Relaxed structures: Sr3PbO4

In Sr3PbO4, every Pb atom was replaced by Ge or Sn. Each began in the structure of Sr3PbO4, and the atoms and the lattice relaxed within its symmetry.

Sr3PbO4 (Amm2), relaxed in HSE06 (our DFT code):
{"group": "Amm2", "cell": {"a": 5.132, "b": 7.408, "c": 7.315}, "sites": [["O", "2a", 0, 0, 0.2379], ["O", "2a", 0, 0, 0.7398], ["O", "4e", 0.5, 0.2177, 0.0242], ["Pb", "2b", 0.5, 0, 0.2393], ["Sr", "2b", 0.5, 0, 0.7458], ["Sr", "4d", 0, 0.2484, 0.9943]]}

Sr3PbO4 (Amm2), relaxed in LDA (GPAW):
{"group": "Amm2", "cell": {"a": 5.06, "b": 7.264, "c": 7.185}, "sites": [["O", "2b", 0.5, 0, 0.0091], ["O", "2b", 0.5, 0, 0.5085], ["O", "4d", 0, 0.2229, 0.2296], ["Pb", "2a", 0, 0, 0.0074], ["Sr", "2a", 0, 0, 0.5043], ["Sr", "4e", 0.5, 0.2488, 0.2557]]}

Sr3PbO4 (Amm2), relaxed in vdW-DF2 (VASP):
{"group": "Amm2", "cell": {"a": 5.29, "b": 7.51, "c": 7.5}, "sites": [["O", "2a", 0, 0, 0.2465], ["O", "2a", 0, 0, 0.7458], ["O", "4e", 0.5, 0.2353, 0.0115], ["Pb", "2b", 0.5, 0, 0.2415], ["Sr", "2b", 0.5, 0, 0.7481], ["Sr", "4d", 0, 0.2495, 0.9976]]}

Sr3PbO4 (Amm2), relaxed in N12-SX (VASP):
{"group": "Amm2", "cell": {"a": 5.154, "b": 7.441, "c": 7.34}, "sites": [["O", "2a", 0, 0, 0.2375], ["O", "2a", 0, 0, 0.7391], ["O", "4e", 0.5, 0.2167, 0.0249], ["Pb", "2b", 0.5, 0, 0.2399], ["Sr", "2b", 0.5, 0, 0.7455], ["Sr", "4d", 0, 0.2482, 0.9941]]}

Sr3GeO4 (Amm2), unstable to distortion according to a learned potential, relaxed in PBEsol (our DFT code):
{"group": "Amm2", "cell": {"a": 4.969, "b": 7.295, "c": 7.078}, "sites": [["Ge", "2b", 0.5, 0, 0.2251], ["O", "2a", 0, 0, 0.2302], ["O", "2a", 0, 0, 0.7332], ["O", "4e", 0.5, 0.1934, 0.0526], ["Sr", "2b", 0.5, 0, 0.7357], ["Sr", "4d", 0, 0.2496, 0.9853]]}

Sr3GeO4 (Amm2), unstable to distortion according to a learned potential, relaxed in r2SCAN (our DFT code):
{"group": "Amm2", "cell": {"a": 5.007, "b": 7.347, "c": 7.116}, "sites": [["Ge", "2a", 0, 0, 0.0251], ["O", "2b", 0.5, 0, 0.0219], ["O", "2b", 0.5, 0, 0.5179], ["O", "4d", 0, 0.1906, 0.194], ["Sr", "2a", 0, 0, 0.5151], ["Sr", "4e", 0.5, 0.2499, 0.266]]}

Sr3GeO4 (Amm2), unstable to distortion according to a learned potential, relaxed in vdW-DF2 (VASP):
{"group": "Amm2", "cell": {"a": 5.198, "b": 7.442, "c": 7.331}, "sites": [["Ge", "2a", 0, 0, 0.0309], ["O", "2b", 0.5, 0, 0.0125], ["O", "2b", 0.5, 0, 0.5136], ["O", "4d", 0, 0.1972, 0.2058], ["Sr", "2a", 0, 0, 0.5116], ["Sr", "4e", 0.5, 0.2486, 0.2598]]}

Sr3GeO4 (Amm2), unstable to distortion according to a learned potential, relaxed in N12-SX (VASP):
{"group": "Amm2", "cell": {"a": 5.021, "b": 7.362, "c": 7.131}, "sites": [["Ge", "2a", 0, 0, 0.0258], ["O", "2b", 0.5, 0, 0.0219], ["O", "2b", 0.5, 0, 0.5181], ["O", "4d", 0, 0.1892, 0.1932], ["Sr", "2a", 0, 0, 0.5165], ["Sr", "4e", 0.5, 0.2495, 0.2656]]}

Sr3SnO4 (Amm2), unstable to distortion according to a learned potential, relaxed in PBEsol (our DFT code):
{"group": "Amm2", "cell": {"a": 4.999, "b": 7.434, "c": 7.21}, "sites": [["O", "2a", 0, 0, 0.229], ["O", "2a", 0, 0, 0.7349], ["O", "4e", 0.5, 0.204, 0.0412], ["Sn", "2b", 0.5, 0, 0.2385], ["Sr", "2b", 0.5, 0, 0.739], ["Sr", "4d", 0, 0.2494, 0.9881]]}

Sr3SnO4 (Amm2), unstable to distortion according to a learned potential, relaxed in r2SCAN (our DFT code):
{"group": "Amm2", "cell": {"a": 5.012, "b": 7.511, "c": 7.266}, "sites": [["O", "2a", 0, 0, 0.2259], ["O", "2a", 0, 0, 0.7337], ["O", "4e", 0.5, 0.2005, 0.0454], ["Sn", "2b", 0.5, 0, 0.238], ["Sr", "2b", 0.5, 0, 0.7382], ["Sr", "4d", 0, 0.2497, 0.9868]]}

Sr3SnO4 (Amm2), unstable to distortion according to a learned potential, relaxed in LDA (GPAW):
{"group": "Amm2", "cell": {"a": 4.944, "b": 7.367, "c": 7.123}, "sites": [["O", "2a", 0, 0, 0.2282], ["O", "2a", 0, 0, 0.7343], ["O", "4e", 0.5, 0.2027, 0.0429], ["Sn", "2b", 0.5, 0, 0.2401], ["Sr", "2b", 0.5, 0, 0.7384], ["Sr", "4d", 0, 0.2498, 0.9866]]}

Sr3SnO4 (Amm2), unstable to distortion according to a learned potential, relaxed in vdW-DF2 (VASP):
{"group": "Amm2", "cell": {"a": 5.212, "b": 7.59, "c": 7.452}, "sites": [["O", "2b", 0.5, 0, 0.0148], ["O", "2b", 0.5, 0, 0.5126], ["O", "4d", 0, 0.2078, 0.2155], ["Sn", "2a", 0, 0, 0.0158], ["Sr", "2a", 0, 0, 0.5085], ["Sr", "4e", 0.5, 0.2489, 0.2586]]}

Sr3SnO4 (Amm2), unstable to distortion according to a learned potential, relaxed in r2SCAN+rVV10 (our DFT code):
{"group": "Amm2", "cell": {"a": 4.99, "b": 7.485, "c": 7.223}, "sites": [["O", "2b", 0.5, 0, 0.0242], ["O", "2b", 0.5, 0, 0.5165], ["O", "4d", 0, 0.2008, 0.2045], ["Sn", "2a", 0, 0, 0.0105], ["Sr", "2a", 0, 0, 0.5118], ["Sr", "4e", 0.5, 0.2499, 0.264]]}

Sr3SnO4 (Amm2), unstable to distortion according to a learned potential, relaxed in N12-SX (VASP):
{"group": "Amm2", "cell": {"a": 5.021, "b": 7.531, "c": 7.279}, "sites": [["O", "2a", 0, 0, 0.2258], ["O", "2a", 0, 0, 0.733], ["O", "4e", 0.5, 0.1995, 0.0459], ["Sn", "2b", 0.5, 0, 0.238], ["Sr", "2b", 0.5, 0, 0.737], ["Sr", "4d", 0, 0.2494, 0.9871]]}
